Computed properties of Cr5NiTe8 (P2/m)

This crystal was built from Cr5NiS8 (P2/m) by replacing S by Te.

Structure relaxed by r2SCAN in the program VASP. Also run on that structure: OFR2 (VASP). Relaxed separately: PBEsol (VASP) and the machine-learned potential PET-OMat-S.

Computing times, on virtual CPUs of a shared Intel Xeon server
Method | k-points | One run
r2SCAN (VASP) | 6×10×3 | not given
PBEsol (VASP) | 6×10×3 | not given
OFR2 (VASP) | 6×10×3 | not given
HSE06 (VASP) | 3×6×2 | not given
PET-OMat-S | n/a | under 1 s on 1 CPU
PBEsol+DMFT (w2dynamics) | 8×6×4 | 26 min on 16 CPUs
One run is the wall time to compute the 14-atom cell from scratch, at fixed geometry with those k-points, plus any analysis of its bands, orbitals and charges, which differs between methods. DMFT's k-points and times are for primitive cells, which can have fewer atoms, and one run covers its bands and all the iterations of its loop.

r2SCAN tends to overstate a metal's moments. OFR2 is an orbital-free form of r2SCAN, made for metals, which takes the density's Laplacian in place of the kinetic energy density. The density of states is a broadened average over interpolated bands, and can be 20% or more from the value at the Fermi level itself. The spins were started parallel, and another order may lie lower.

Monoclinic, P2/m (No. 10), with a = 6.966 Å, b = 4.010 Å, c = 12.239 Å, β = 90.9°
Te 2m (0.672, 0, 0.1169), 2m (0.340, 0, 0.3621), 2n (0.159, 1/2, 0.1247), 2n (0.168, 1/2, 0.6255)
Cr 1h (1/2, 1/2, 1/2), 2m (0.016, 0, 0.7480), 2n (0.517, 1/2, 0.2357)
Ni 1a (0, 0, 0)

Property | Method and value
Formation energy (eV/atom) | r2SCAN gives −0.399, PBEsol gives −0.128, PET-OMat-S gives −0.187
Spin moment per atom (μB) | r2SCAN gives 1.27, PBEsol gives 1.02, OFR2 gives 1.20
Volume per atom (Å³) | r2SCAN gives 24.42, PBEsol gives 22.02, PET-OMat-S gives 23.74
Bulk modulus (GPa) | PET-OMat-S gives 47
Density of states within 0.4 eV of E_F (states/eV per atom) | r2SCAN gives 0.39, PBEsol gives 0.51, OFR2 gives 0.45

It has no band gap in r2SCAN, and the states at the Fermi level are mainly Cr d and Te p. Dynamical mean-field theory (PBEsol+DMFT in w2dynamics; U = 4.5 eV and J = 0.7 eV on Cr d; U = 8.5 eV and J = 0.93 eV on Ni d; a static U of 2 eV on Te p) describes the paramagnet at 600 K. Such results depend on U and J, and some true Mott insulators stay metals. The paramagnet is a bad metal, in which d electrons of Cr scatter too strongly to form quasiparticles, so it has no mass enhancement. It has unscreened d moments of up to 3.9 μB.

At 0 K, PET-OMat-S finds no imaginary vibration in a supercell of 56 atoms.